Crystal record: SrPbB2F8Cl2 (Pm)

This crystal was derived from BaBF4Cl (Pmn21) by replacing Ba by Pb, then replacing 50% of the Pb by Sr in an ordered pattern.

Method
We optimised the atoms and lattice with plane-wave r2SCAN in VASP, keeping the symmetry. We then ran the hybrid HSE06@PBE (GPAW) on the result. For comparison we relaxed it with PBEsol (Quantum ESPRESSO).

Computing times, on virtual CPUs of a shared server
Method | k-points | One run
r2SCAN (VASP) | 5×3×6 | not given
r2SCAN (GPAW) | 5×3×6 | 3.8 min on 6 CPUs
PBEsol (Quantum ESPRESSO) | 5×3×6 | not given
SCAN (GPAW) | 5×3×6 | 3.4 min on 8 CPUs
HSE06@PBE (GPAW) | 3×2×3 | 3.7 min on 2 CPUs
One run is the wall time to compute the 14-atom cell from scratch, at fixed geometry with those k-points, plus any analysis of its bands, orbitals and charges, which differs between methods.

Spin-orbit coupling is left out of the properties listed below, though the crystal holds Pb.

Structure
Monoclinic, Pm (No. 6), with a = 4.426 Å, b = 5.112 Å, c = 9.012 Å, β = 90.2°
B 1a (0.890, 0, 0.132), 1b (0.386, 1/2, 0.870)
F 1a (0.574, 0, 0.141), 1b (0.072, 1/2, 0.867), 2c (0.993, 0.228, 0.210), 2c (0.490, 0.274, 0.796), 1a (0.994, 0, 0.989), 1b (0.494, 1/2, 0.017)
Cl 1a (0.475, 0, 0.473), 1b (0.975, 1/2, 0.524)
Sr 1b (0.472, 1/2, 0.290)
Pb 1a (0.968, 0, 0.686)

Stability
At 0 K, the machine-learned potential PET-MAD-S 1.6 finds no imaginary vibration in a supercell of 56 atoms. Its r2SCAN energy of mixing from PbBF4Cl and SrBF4Cl in the Pmn21 structure is −4 meV/atom.

Properties
Band gap (eV): r2SCAN gives 4.91, HSE06@PBE gives 5.62, PBEsol gives 4.21
Formation energy (eV/atom): r2SCAN gives −3.000, PBEsol gives −2.783
Volume per atom (Å³): r2SCAN gives 14.57, PBEsol gives 14.53
Harmonic-mean electron mass (m_e): r2SCAN gives 0.848, PBEsol gives 0.797

In r2SCAN the gap is indirect; the valence edge is mainly Cl p; the conduction edge is mainly Pb p. Local-orbital PBE in the program CP2K has no result, as its relaxation didn't settle in 14 steps.